Relaxed structures: MoAl5

In MoAl5, one Mo atom in 8 was replaced by Zr or Au. All runs used one cell of 48 atoms, in which the atoms and the lattice relaxed.

MoAl5 (R-3c), relaxed in BEEF-vdW (VASP):
{"group": "R-3c", "cell": {"a": 4.94, "c": 26.307}, "sites": [["Al", "12c", 0, 0, 0.169], ["Al", "18e", 0, 0.3442, 0.75], ["Mo", "6b", 0, 0, 0]]}

Zr substituting for Mo in MoAl5 (R-3c), 1 in 8, relaxed in r2SCAN (our DFT code):
{"group": "R-3", "cell": {"a": 9.857, "c": 26.336}, "sites": [["Al", "6c", 0, 0, 0.1689], ["Al", "6c", 0, 0, 0.3313], ["Al", "18f", 0.0012, 0.6625, 0.0839], ["Al", "18f", 0.0017, 0.5, 0.6691], ["Al", "18f", 0.0035, 0.1722, 0.7495], ["Al", "18f", 0.0044, 0.1707, 0.4154], ["Al", "18f", 0.0062, 0.5022, 0.8306], ["Al", "18f", 0.0087, 0.8418, 0.9171], ["Mo", "3a", 0, 0, 0], ["Mo", "9d", 0, 0.5, 0.5], ["Mo", "9e", 0, 0.5, 0], ["Zr", "3b", 0, 0, 0.5]]}

Zr substituting for Mo in MoAl5 (R-3c), 1 in 8, relaxed in PBEsol (our DFT code):
{"group": "R-3", "cell": {"a": 9.872, "c": 26.279}, "sites": [["Al", "6c", 0, 0, 0.169], ["Al", "6c", 0, 0, 0.3309], ["Al", "18f", 0.0001, 0.3382, 0.4162], ["Al", "18f", 0.0016, 0.5001, 0.1693], ["Al", "18f", 0.0032, 0.1731, 0.2495], ["Al", "18f", 0.0052, 0.1703, 0.9154], ["Al", "18f", 0.0057, 0.5019, 0.3305], ["Al", "18f", 0.0094, 0.8424, 0.4171], ["Mo", "3b", 0, 0, 0.5], ["Mo", "9d", 0, 0.5, 0.5], ["Mo", "9e", 0, 0.5, 0], ["Zr", "3a", 0, 0, 0]]}

Zr substituting for Mo in MoAl5 (R-3c), 1 in 8, relaxed in BEEF-vdW (VASP):
{"group": "R-3", "cell": {"a": 9.927, "c": 26.448}, "sites": [["Al", "6c", 0, 0, 0.169], ["Al", "6c", 0, 0, 0.3311], ["Al", "18f", 0.0006, 0.3381, 0.0838], ["Al", "18f", 0.0015, 0.5014, 0.6692], ["Al", "18f", 0.0033, 0.831, 0.7495], ["Al", "18f", 0.0045, 0.8341, 0.4155], ["Al", "18f", 0.0057, 0.5037, 0.8306], ["Al", "18f", 0.0086, 0.167, 0.9171], ["Mo", "3a", 0, 0, 0], ["Mo", "9d", 0, 0.5, 0.5], ["Mo", "9e", 0, 0.5, 0], ["Zr", "3b", 0, 0, 0.5]]}

Zr substituting for Mo in MoAl5 (R-3c), 1 in 8, relaxed in HSE06 (our DFT code):
{"group": "R-3", "cell": {"a": 9.889, "c": 26.239}, "sites": [["Al", "6c", 0, 0, 0.1694], ["Al", "6c", 0, 0, 0.3307], ["Al", "18f", 0.0002, 0.6614, 0.9161], ["Al", "18f", 0.0017, 0.5016, 0.6697], ["Al", "18f", 0.0034, 0.8297, 0.7495], ["Al", "18f", 0.006, 0.8355, 0.4153], ["Al", "18f", 0.006, 0.5042, 0.8301], ["Al", "18f", 0.0105, 0.1671, 0.9172], ["Mo", "3a", 0, 0, 0], ["Mo", "9d", 0, 0.5, 0.5], ["Mo", "9e", 0, 0.5, 0], ["Zr", "3b", 0, 0, 0.5]]}

Au substituting for Mo in MoAl5 (R-3c), 1 in 8, relaxed in r2SCAN (our DFT code):
{"group": "R-3", "cell": {"a": 9.788, "c": 26.477}, "sites": [["Al", "6c", 0, 0, 0.1683], ["Al", "6c", 0, 0, 0.3337], ["Al", "18f", 0.0004, 0.3381, 0.9164], ["Al", "18f", 0.0012, 0.4987, 0.6682], ["Al", "18f", 0.0028, 0.1709, 0.7492], ["Al", "18f", 0.0049, 0.168, 0.4158], ["Al", "18f", 0.0101, 0.8417, 0.9173], ["Al", "18f", 0.0102, 0.5048, 0.8313], ["Au", "3b", 0, 0, 0.5], ["Mo", "3a", 0, 0, 0], ["Mo", "9d", 0, 0.5, 0.5], ["Mo", "9e", 0, 0.5, 0]]}

Au substituting for Mo in MoAl5 (R-3c), 1 in 8, relaxed in PBEsol (our DFT code):
{"group": "R-3", "cell": {"a": 9.81, "c": 26.412}, "sites": [["Al", "6c", 0, 0, 0.1662], ["Al", "6c", 0, 0, 0.3315], ["Al", "18f", 0.0007, 0.6616, 0.4164], ["Al", "18f", 0.0012, 0.5028, 0.1685], ["Al", "18f", 0.0031, 0.8313, 0.2491], ["Al", "18f", 0.0055, 0.8371, 0.916], ["Al", "18f", 0.0108, 0.5057, 0.3312], ["Al", "18f", 0.012, 0.1688, 0.4174], ["Au", "3a", 0, 0, 0], ["Mo", "3b", 0, 0, 0.5], ["Mo", "9d", 0, 0.5, 0.5], ["Mo", "9e", 0, 0.5, 0]]}

Au substituting for Mo in MoAl5 (R-3c), 1 in 8, relaxed in BEEF-vdW (VASP):
{"group": "R-3", "cell": {"a": 9.869, "c": 26.588}, "sites": [["Al", "6c", 0, 0, 0.166], ["Al", "6c", 0, 0, 0.3317], ["Al", "18f", 0.0004, 0.3387, 0.5837], ["Al", "18f", 0.0013, 0.5029, 0.1683], ["Al", "18f", 0.0035, 0.8324, 0.249], ["Al", "18f", 0.0047, 0.836, 0.9159], ["Al", "18f", 0.0111, 0.5059, 0.3313], ["Al", "18f", 0.0115, 0.1688, 0.4174], ["Au", "3a", 0, 0, 0], ["Mo", "3b", 0, 0, 0.5], ["Mo", "9d", 0, 0.5, 0.5], ["Mo", "9e", 0, 0.5, 0]]}

Au substituting for Mo in MoAl5 (R-3c), 1 in 8, relaxed in HSE06 (our DFT code):
{"group": "R-3", "cell": {"a": 9.831, "c": 26.361}, "sites": [["Al", "6c", 0, 0, 0.1688], ["Al", "6c", 0, 0, 0.3338], ["Al", "18f", 0.0006, 0.3402, 0.9162], ["Al", "18f", 0.0013, 0.4979, 0.6687], ["Al", "18f", 0.0036, 0.1726, 0.7489], ["Al", "18f", 0.0061, 0.1686, 0.4159], ["Al", "18f", 0.0121, 0.5057, 0.8308], ["Al", "18f", 0.0144, 0.8451, 0.9174], ["Au", "3b", 0, 0, 0.5], ["Mo", "3a", 0, 0, 0], ["Mo", "9d", 0, 0.5, 0.5], ["Mo", "9e", 0, 0.5, 0]]}
